Relaxed structures: BiSCl

In BiSCl, a fraction x of the Cl atoms was replaced by I. Every composition used one cell of 12 atoms with 4 of these sites, and the atoms and the lattice relaxed.

Bi4S4ICl3 (Pm), relaxed in PBE+D3(BJ) (Quantum ESPRESSO):
{"group": "Pm", "cell": {"a": 8.131, "b": 4.038, "c": 9.697, "beta": 90.96}, "sites": [["Bi", "1a", 0.1375, 0, 0.1439], ["Bi", "1a", 0.6378, 0, 0.3599], ["Bi", "1b", 0.3685, 0.5, 0.6348], ["Bi", "1b", 0.8523, 0.5, 0.8758], ["Cl", "1a", 0.5149, 0, 0.8155], ["Cl", "1b", 0.4868, 0.5, 0.1813], ["Cl", "1b", 0.9915, 0.5, 0.3191], ["I", "1a", 0.0128, 0, 0.6606], ["S", "1a", 0.3326, 0, 0.445], ["S", "1a", 0.8262, 0, 0.0624], ["S", "1b", 0.1654, 0.5, 0.9544], ["S", "1b", 0.6737, 0.5, 0.5472]]}

Bi2S2ICl (Pmn21), relaxed in PBE+D3(BJ) (Quantum ESPRESSO):
{"group": "Pmn2_1", "cell": {"a": 4.085, "b": 8.364, "c": 9.668}, "sites": [["Bi", "2a", 0, 0.3821, 0.3587], ["Bi", "2a", 0, 0.8943, 0.1257], ["Cl", "2a", 0, 0.755, 0.6818], ["I", "2a", 0, 0.261, 0.8441], ["S", "2a", 0, 0.0811, 0.4401], ["S", "2a", 0, 0.5922, 0.0495]]}

Bi4S4I3Cl (Pm), relaxed in PBE+D3(BJ) (Quantum ESPRESSO):
{"group": "Pm", "cell": {"a": 8.384, "b": 4.119, "c": 10.008, "beta": 90.72}, "sites": [["Bi", "1a", 0.1387, 0, 0.1224], ["Bi", "1a", 0.6374, 0, 0.381], ["Bi", "1b", 0.3701, 0.5, 0.6405], ["Bi", "1b", 0.8557, 0.5, 0.8714], ["Cl", "1a", 0.5069, 0, 0.8143], ["I", "1a", 0.0102, 0, 0.6641], ["I", "1b", 0.4897, 0.5, 0.164], ["I", "1b", 0.9919, 0.5, 0.3321], ["S", "1a", 0.3386, 0, 0.458], ["S", "1a", 0.8341, 0, 0.0504], ["S", "1b", 0.1593, 0.5, 0.9416], ["S", "1b", 0.6673, 0.5, 0.5602]]}
